Tetragonal Cs2Cd2PSb from first principles

Cs2Cd2PSb was derived from Cs2Cd2AsBi (P4mm) by replacing As by P, then replacing Bi by Sb.

VASP relaxed the cell in r2SCAN, with PBE PAW potentials (P, Cd, Sb, Cs_sv), a 450 eV cutoff, Gaussian smearing of 0.1 eV. That geometry also served for the hybrid HSE06 (VASP). A copy was also relaxed with PBEsol (VASP) and the machine-learned potential PET-OMat-S.

Computing times, on virtual CPUs of a shared Intel Xeon server
Method | k-points | One run
r2SCAN (VASP) | 7×7×4 | not given
r2SCAN (GPAW) | 7×7×4 | 89 s on 8 CPUs
PBEsol (VASP) | 7×7×4 | not given
OFR2 (VASP) | 7×7×4 | not given
revTPSS (VASP) | 7×7×4 | not given
HSE06 (VASP) | 4×4×2 | not given
PET-OMat-S | n/a | under 1 s on 1 CPU
One run is the wall time to compute the 6-atom cell from scratch, at fixed geometry with those k-points, plus any analysis of its bands, orbitals and charges, which differs between methods.

Spin-orbit coupling is left out of the properties listed below, though the crystal holds Sb. The formation energy's elemental references include orthorhombic P. The density of states is a broadened average over interpolated bands, and can be 20% or more from the value at the Fermi level itself.

Property | Method and value
Band gap (eV) | r2SCAN gives 0.16, HSE06 gives 0.51, PBEsol gives 0.00
Formation energy (eV/atom) | r2SCAN gives −0.465, PBEsol gives −0.359, PET-OMat-S gives −0.352
Volume per atom (Å³) | r2SCAN gives 33.43, PBEsol gives 31.86, PET-OMat-S gives 34.68
Bulk modulus (GPa) | PET-OMat-S gives 16
Density of states within 0.4 eV of E_F (states/eV per atom) | PBEsol gives 0.09

At 0 K, PET-OMat-S finds no imaginary vibration in a supercell of 48 atoms.

The crystal is tetragonal (P4mm). Its primitive cell in POSCAR format:
Cs2Cd2PSb
1.0
4.756 0 0
0 4.756 0
0 0 8.8671
P Cd Cs Sb
1 2 2 1
Direct
0.5 0.5 0.843
0.5 0 0.6769
0 0.5 0.6769
0 0 0.0075
0.5 0.5 0.3033
0 0 0.4819